Crystal record: Dy3Ni4P4 (Pmmm)

The starting structure is that of Eu3Pd4As4 (Pmmm), with Eu replaced by Dy, Pd replaced by Ni, and As replaced by P.

Method
VASP relaxed the atoms and the lattice in PBE, with PBE PAW potentials (P, Ni_pv, Dy_3), a 520 eV cutoff, Gaussian smearing of 0.1 eV and 7×7×2 k-points along the computed cell's own vectors. The spins are collinear and spin–orbit coupling is left out, so no moment has an orbital part. An atom's moment is the part within a sphere round it, so the atoms' moments needn't add up to the cell's.

Computing times, on virtual CPUs of a shared server
Method | k-points | Work | Runs | Total CPU time
PBE (VASP) | 7×7×2 | 1 cell of 11 atoms, relaxed | 6 | 5 h
A total includes any relaxation, mostly from another method's geometry, and further runs for band edges, spin states, other properties or references, whose cells and meshes can differ.

The 4f electrons of Dy are frozen in the core, as in Dy³⁺, so no computed moment includes theirs. By Hund's rules the free ion has 10 μB, from spin and orbit together, and a crystal's field can lower that. The PBE formation energy is against the pure elements, each relaxed by the same method, and has no fitted corrections. In a test on known compounds, such values lay typically 0.05 eV per atom from measured enthalpies, and over 0.18 in one case of ten. It doesn't show whether the crystal is stable against other compounds.

Structure
The crystal is orthorhombic, Pmmm (No. 47), with a = 3.839 Å, b = 3.860 Å, c = 11.520 Å. These and the sites are of the conventional cell, and the computed one has 11 atoms.

Element | Site | Position | Spin moment in PBE, without the 4f electrons of Dy (μB)
P | 2q | 0, 0, 0.3824 | 0.00
P | 2r | 0, 1/2, 0.1019 | 0.00
Ni | 2q | 0, 0, 0.1895 | 0.00
Ni | 1d | 1/2, 0, 1/2 | 0.00
Ni | 1g | 0, 1/2, 1/2 | 0.00
Dy | 2t | 1/2, 1/2, 0.2979 | 0.00
Dy | 1b | 1/2, 0, 0 | 0.00

Results
Net spin moment of the 11-atom cell, without the 4f electrons of Dy: PBE gives 0.00 μB
Formation energy: PBE gives −1.128 eV/atom
Volume: PBE gives 15.52 Å³ per atom

In PBE the state given has no atom with a moment of 0.1 μB or more, and no gap or one of under 0.1 eV. Its spins started with sizes of 1.5 μB on Ni. The crystal was first relaxed from a start with parallel spins, and two other patterns of signs were then tried at that geometry. Both ended with much the same moments as the first. An order that wasn't tried may lie lower. The relaxation kept the symmetry of the atoms and their starting spins. Any distortions of under 0.02 Å were then averaged out.